K2PbSnSb2 (P3m1)

K2PbSnSb2 was derived from K2PbSnAs2 (P3m1) by replacing As by Sb.

How was it computed?
The geometry is from r2SCAN (our DFT code, 500 eV cutoff) under symmetry constraints. Values from PBEsol (our DFT code), the machine-learned potential PET-OMat-S and LAK (VASP) follow a separate relaxation.

Computing times, on virtual CPUs of a shared AMD EPYC server
Method | k-points | One run
r2SCAN (our DFT code) | 8×8×2 | 48 s on 1 CPU
PBEsol (our DFT code) | 8×8×2 | 24 s on 1 CPU
LAK (VASP) | 8×8×2 | not given
HSE12s (VASP) | 4×4×1 | not given
HSE06 (PySCF) | 4×4×1 | not given
PET-OMat-S | n/a | under 1 s on 1 CPU
One run is the wall time to compute the 6-atom cell from scratch, at fixed geometry with those k-points, plus any analysis of its bands, orbitals and charges, which differs between methods.

Spin-orbit coupling is left out of the properties listed below, though the crystal holds Pb and Sb.

Where are the atoms?
The crystal is trigonal (P3m1). Its primitive cell in POSCAR format:
K2PbSnSb2
1.0
4.4837 0 0
-2.2418 3.883 0
0 0 12.9373
K Sb Sn Pb
2 2 1 1
Direct
0 0 0.0095
0.3333 0.6667 0.5089
0 0 0.3228
0.3333 0.6667 0.8247
0.6667 0.3333 0.2147
0.6667 0.3333 0.7108

What does the calculation predict?
Property | Method and value
Band gap (eV) | r2SCAN gives 0.43, PBEsol gives 0.25, LAK gives 0.39
Formation energy (eV/atom) | r2SCAN gives −0.433, PBEsol gives −0.303, PET-OMat-S gives −0.312, LAK gives −0.413
Volume per atom (Å³) | r2SCAN gives 37.54, PBEsol gives 36.50, PET-OMat-S gives 38.76, LAK gives 39.50
Bulk modulus (GPa) | PBEsol gives 22, PET-OMat-S gives 19
Harmonic-mean electron mass (m_e) | r2SCAN gives 0.167
Harmonic-mean hole mass (m_e) | r2SCAN gives 0.30
Shear modulus (GPa) | PBEsol gives 12, PET-OMat-S gives 11
Debye temperature from elasticity (K) | PBEsol gives 159, PET-OMat-S gives 149

In r2SCAN the gap is indirect; the valence edge is mainly Sb p. TASK in the program GPAW has no result, as it didn't converge within the allowed steps.

What is known of its stability?
At 0 K, r2SCAN finds no imaginary vibration at the zone centre.